Computed properties of Ta2WVSi2 (Fmm2)

This crystal was derived from Ta2WMoSi2 (Fmm2; itself made from Ta2Si by substitution) by replacing Mo by V.

We optimised the atoms and lattice with plane-wave r2SCAN, keeping the symmetry. For comparison we relaxed it with the hybrid HSE06.

Computing times, on virtual CPUs of a shared AMD EPYC server
Method | k-points | One run
r2SCAN | 10×10×10 | 1.8 min on 1 CPU
r2SCAN+SOC | 10×10×10 | 2.7 min on 2 CPUs
HSE06 | 8×8×8 | 2 min on 4 CPUs
One run is the wall time to compute the 6-atom cell from scratch, at fixed geometry with those k-points, plus any analysis of its bands, orbitals and charges, which differs between methods.

In a related crystal, the Drude plasma energy (mean over directions) still moved with a finer grid through the Fermi surface. The plasma energy is the unscreened one, from the bands' slopes on the Fermi surface, which was sampled on a fine grid of its own, and not on the k-mesh. It is not the plasmon's energy, which is shifted by transitions between bands. Among metals that have been measured, Drude fits to optical data mostly come within 10% of such values for simple and noble metals. They are up to about 40% lower for transition metals and their compounds, and lower still for strongly correlated ones. The mean over directions is a root mean square. Spin-orbit coupling can matter with Ta and W: in tests on metals with 5d elements, it lowered the plasma energy by 5% typically and 17% at most. The resistivity is only the part that phonons cause in a perfect, ordered crystal, by the Boltzmann equation with harmonic phonons and no thermal expansion. In tests, half of 74 compounds measured 1.1 to 2 times r2SCAN's value, or 1.2 to 2.1 times PBEsol's, in part from their defects. A quarter measured more, carbides often several times as much, and a few about a third less than was computed. Spin-orbit coupling is left out, and can matter with Ta or W: in tests with Ta, W, Re, Ir and Pt, leaving it out put the resistivity 4 to 36% low. With a mean free path under about 3 nm a real metal's resistivity begins to saturate. That is left out, and may be why PBEsol puts titanium's and vanadium's about 25% high. Vanadium's is 60% high in r2SCAN, which makes its coupling too strong. The mean over directions is the inverse of the mean conductivity, and is near a polycrystal's value. HSE06 tends to make a metal's bands too wide and its moments too large, so a GGA is often nearer to measurement.

The crystal is orthorhombic, Fmm2 (No. 42), with a = 4.973 Å, b = 8.413 Å, c = 8.568 Å. Its sites are Si 8b (1/4, 1/4, 0.252); V 4a (0, 0, 0.834); Ta 8c (0, 0.337, 0.001); W 4a (0, 0, 0.160).

At 0 K, r2SCAN finds no imaginary vibration in a supercell of 384 atoms.

Formation energy (eV/atom): r2SCAN gives −0.419, HSE06 gives −0.447
Volume per atom (Å³): r2SCAN gives 14.93, HSE06 gives 14.86
Resistivity from phonons at 300 K (mean over directions), in μΩ cm: r2SCAN gives 58.1
Drude plasma energy (mean over directions), in eV: r2SCAN gives 3.80

It has no band gap in r2SCAN, and the states at the Fermi level are mainly V d and Ta d. It has none in HSE06 either.